Relaxed structures: Sc2Al

Films of Sc2Al with (10-10) faces were cut to different thicknesses. Each has the bulk's composition, and bare surfaces. The in-plane lattice was held at the bulk's, and all atoms relaxed.

The (10-10) surface of Sc2Al (P63/mmc), 4.2 Å film, relaxed in r2SCAN (VASP):
6
Lattice="4.8898 0 0 0 6.1744 0 0 0 15.8016" pbc="T T F"
Sc 0 4.631 6.334
Al 0 1.544 6.737
Sc 2.445 0 7.901
Sc 2.445 3.087 7.901
Al 0 4.631 9.065
Sc 0 1.544 9.467

The (10-10) surface of Sc2Al (P63/mmc), 4.2 Å film, relaxed in PBEsol (VASP):
6
Lattice="4.8519 0 0 0 6.0907 0 0 0 15.8016" pbc="T T F"
Sc 0 4.568 6.348
Al 0 1.523 6.752
Sc 2.426 0 7.901
Sc 2.426 3.045 7.901
Al 0 4.568 9.05
Sc 0 1.523 9.454

The (10-10) surface of Sc2Al (P63/mmc), 8.4 Å film, relaxed in r2SCAN (VASP):
12
Lattice="4.8898 0 0 0 6.1744 0 0 0 20.004" pbc="T T F"
Sc 0 4.631 6.404
Al 0 1.544 6.599
Sc 2.445 0.03 7.85
Sc 2.445 3.057 7.85
Sc 0 1.544 9.331
Al 0 4.631 9.252
Sc 2.445 4.631 10.673
Al 2.445 1.544 10.752
Sc 0 3.117 12.154
Sc 0 6.145 12.154
Al 2.445 4.631 13.405
Sc 2.445 1.544 13.6

The (10-10) surface of Sc2Al (P63/mmc), 12.6 Å film, relaxed in r2SCAN (VASP):
18
Lattice="4.8898 0 0 0 6.1744 0 0 0 24.2064" pbc="T T F"
Sc 0 4.631 6.4
Al 0 1.544 6.564
Sc 2.445 0.027 7.829
Sc 2.445 3.06 7.829
Sc 0 1.544 9.287
Al 0 4.631 9.255
Al 2.445 1.544 10.716
Sc 2.445 4.631 10.661
Sc 0 0 12.103
Sc 0 3.087 12.103
Sc 2.445 1.544 13.545
Al 2.445 4.631 13.49
Sc 0 4.631 14.919
Al 0 1.544 14.951
Sc 2.445 3.114 16.377
Sc 2.445 6.147 16.377
Al 0 4.631 17.642
Sc 0 1.544 17.806

The (10-10) surface of Sc2Al (P63/mmc), 12.6 Å film, relaxed in PBEsol (VASP):
18
Lattice="4.8519 0 0 0 6.0907 0 0 0 24.2064" pbc="T T F"
Sc 0 4.568 6.463
Al 0 1.523 6.613
Sc 2.426 0.022 7.878
Sc 2.426 3.023 7.878
Sc 0 1.523 9.314
Al 0 4.568 9.285
Al 2.426 1.523 10.727
Sc 2.426 4.568 10.672
Sc 0 0 12.103
Sc 0 3.045 12.103
Sc 2.426 1.523 13.535
Al 2.426 4.568 13.479
Al 0 1.523 14.922
Sc 0 4.568 14.892
Sc 2.426 3.067 16.328
Sc 2.426 6.069 16.328
Al 0 4.568 17.594
Sc 0 1.523 17.743

The (10-10) surface of Sc2Al (P63/mmc), 16.8 Å film, relaxed in r2SCAN (VASP):
24
Lattice="4.8898 0 0 0 6.1744 0 0 0 28.4088" pbc="T T F"
Sc 0 4.631 6.373
Al 0 1.544 6.538
Sc 2.445 0.026 7.81
Sc 2.445 3.061 7.81
Al 0 4.631 9.23
Sc 0 1.544 9.261
Sc 2.445 4.631 10.643
Al 2.445 1.544 10.687
Sc 0 3.092 12.078
Sc 0 6.169 12.078
Sc 2.445 1.544 13.506
Al 2.445 4.631 13.484
Al 0 1.544 14.925
Sc 0 4.631 14.903
Sc 2.445 0.005 16.33
Sc 2.445 3.082 16.33
Al 0 4.631 17.722
Sc 0 1.544 17.766
Sc 2.445 4.631 19.147
Al 2.445 1.544 19.179
Sc 0 3.114 20.599
Sc 0 6.148 20.599
Al 2.445 4.631 21.87
Sc 2.445 1.544 22.036

The (10-10) surface of Sc2Al (P63/mmc), 16.8 Å film, relaxed in PBEsol (VASP):
24
Lattice="4.8519 0 0 0 6.0907 0 0 0 28.4088" pbc="T T F"
Sc 0 4.568 6.469
Al 0 1.523 6.613
Sc 2.426 0.022 7.888
Sc 2.426 3.023 7.888
Sc 0 1.523 9.312
Al 0 4.568 9.288
Al 2.426 1.523 10.719
Sc 2.426 4.568 10.678
Sc 0 3.051 12.089
Sc 0 6.085 12.089
Sc 2.426 1.523 13.514
Al 2.426 4.568 13.494
Al 0 1.523 14.915
Sc 0 4.568 14.894
Sc 2.426 0.006 16.319
Sc 2.426 3.04 16.319
Sc 0 1.523 17.73
Al 0 4.568 17.689
Al 2.426 1.523 19.121
Sc 2.426 4.568 19.097
Sc 0 3.068 20.521
Sc 0 6.068 20.521
Al 2.426 4.568 21.795
Sc 2.426 1.523 21.94
